Relaxed structures: InSe2

Sheets with different numbers of (001) layers were taken from layered InSe2, stacked as in the bulk. Each sheet stands free in vacuum, and its atoms and in-plane lattice relaxed.

InSe2 (C2/m), relaxed in HSE06+D3 (VASP):
{"group": "C2/m", "cell": {"a": 7.297, "b": 3.905, "c": 11.159, "beta": 96.32}, "sites": [["In", "4i", 0.0196, 0, 0.2533], ["Se", "4i", 0.0926, 0.5, 0.5923], ["Se", "4i", 0.1821, 0.5, 0.1391]]}

A sheet of InSe2 (C2/m), 1 layer, relaxed in HSE06+D3 (VASP):
6
Lattice="3.9031 0 0 -1.9515 3.6407 0 0 0 21.1694" pbc="T T F"
Se 0 2.377 6.566
In 0 0.059 7.84
Se 1.952 1.06 9.559
Se 0 3.584 11.611
In 0 0.945 13.33
Se 1.952 2.268 14.603

A sheet of InSe2 (C2/m), 1 layer, relaxed in rVV10 (our DFT code):
6
Lattice="3.981 0 0 -1.9905 3.7204 0 0 0 21.1694" pbc="T T F"
Se 0 2.537 6.483
In 0 0.181 7.8
Se 1.99 1.172 9.582
Se 0 3.574 11.588
In 0 0.845 13.369
Se 1.99 2.209 14.686

A sheet of InSe2 (C2/m), 1 layer, relaxed in r2SCAN+D3(BJ) (our DFT code):
6
Lattice="3.9064 0 0 -1.9532 3.6333 0 0 0 21.1694" pbc="T T F"
Se 0 2.349 6.549
In 0 0.033 7.841
Se 1.953 1.064 9.551
Se 0 3.572 11.618
In 0 0.969 13.328
Se 1.953 2.286 14.62

A sheet of InSe2 (C2/m), 2 layers, relaxed in HSE06+D3 (VASP):
12
Lattice="3.9033 0 0 -1.9517 3.6442 0 0 0 32.0705" pbc="T T F"
Se 0 2.302 6.461
In 1.952 3.627 7.734
Se 1.952 0.979 9.455
Se 0 3.494 11.501
In 0 0.851 13.218
Se 1.952 2.176 14.487
Se 0 3.478 17.583
In 0 1.159 18.852
Se 1.952 2.16 20.569
Se 1.952 1.03 22.616
In 0 2.027 24.337
Se 1.952 3.352 25.61

A sheet of InSe2 (C2/m), 2 layers, relaxed in rVV10 (our DFT code):
12
Lattice="3.9918 0 0 -1.9959 3.7311 0 0 0 32.0705" pbc="T T F"
Se 0 2.556 6.497
In 0 0.193 7.81
Se 1.996 1.189 9.588
Se 0 3.598 11.595
In 0 0.873 13.363
Se 1.996 2.242 14.681
Se 0 3.547 17.39
In 0 1.185 18.707
Se 1.996 2.191 20.475
Se 1.996 0.868 22.483
In 0 1.865 24.26
Se 1.996 3.233 25.573

A sheet of InSe2 (C2/m), 2 layers, relaxed in r2SCAN+D3(BJ) (our DFT code):
12
Lattice="3.9086 0 0 -1.9543 3.6359 0 0 0 32.0705" pbc="T T F"
Se 0 2.308 6.471
In 1.954 3.627 7.761
Se 1.954 1.015 9.473
Se 0 3.515 11.534
In 0 0.906 13.243
Se 1.954 2.223 14.532
Se 0 3.418 17.538
In 0 1.099 18.827
Se 1.954 2.126 20.536
Se 1.954 0.99 22.597
In 0 2.014 24.31
Se 1.954 3.333 25.599

A sheet of InSe2 (C2/m), 3 layers, relaxed in HSE06+D3 (VASP):
18
Lattice="3.9045 0 0 -1.9522 3.6479 0 0 0 42.9716" pbc="T T F"
Se 0 2.151 6.399
In 1.952 3.478 7.669
Se 1.952 0.829 9.388
Se 0 3.351 11.437
In 0 0.71 13.149
Se 1.952 2.037 14.415
Se 0 3.383 17.484
In 0 1.062 18.75
Se 1.952 2.071 20.461
Se 1.952 0.947 22.511
In 0 1.955 24.221
Se 1.952 3.283 25.487
Se 1.952 0.98 28.556
In 0 2.308 29.823
Se 1.952 3.314 31.535
Se 1.952 2.188 33.584
In 0 3.188 35.302
Se 0 0.867 36.573

A sheet of InSe2 (C2/m), 3 layers, relaxed in rVV10 (our DFT code):
18
Lattice="3.9974 0 0 -1.9987 3.7394 0 0 0 42.9716" pbc="T T F"
Se 0 2.581 6.567
In 0 0.213 7.876
Se 1.999 1.21 9.651
Se 0 3.622 11.655
In 0 0.891 13.42
Se 1.999 2.264 14.733
Se 0 3.567 17.408
In 0 1.199 18.72
Se 1.999 2.211 20.483
Se 1.999 0.883 22.489
In 0 1.894 24.251
Se 1.999 3.265 25.564
Se 1.999 0.83 28.239
In 0 2.202 29.552
Se 1.999 3.21 31.317
Se 1.999 1.883 33.321
In 0 2.881 35.096
Se 0 0.512 36.405

A sheet of InSe2 (C2/m), 3 layers, relaxed in r2SCAN+D3(BJ) (our DFT code):
18
Lattice="3.9086 0 0 -1.9543 3.6387 0 0 0 42.9716" pbc="T T F"
Se 0 2.12 6.428
In 1.954 3.439 7.718
Se 1.954 0.831 9.428
Se 0 3.339 11.493
In 0 0.735 13.198
Se 1.954 2.055 14.486
Se 0 3.355 17.46
In 0 1.036 18.748
Se 1.954 2.071 20.453
Se 1.954 0.939 22.519
In 0 1.974 24.224
Se 1.954 3.294 25.511
Se 1.954 0.955 28.486
In 0 2.275 29.773
Se 1.954 3.309 31.479
Se 1.954 2.179 33.544
In 0 3.21 35.254
Se 0 0.89 36.543
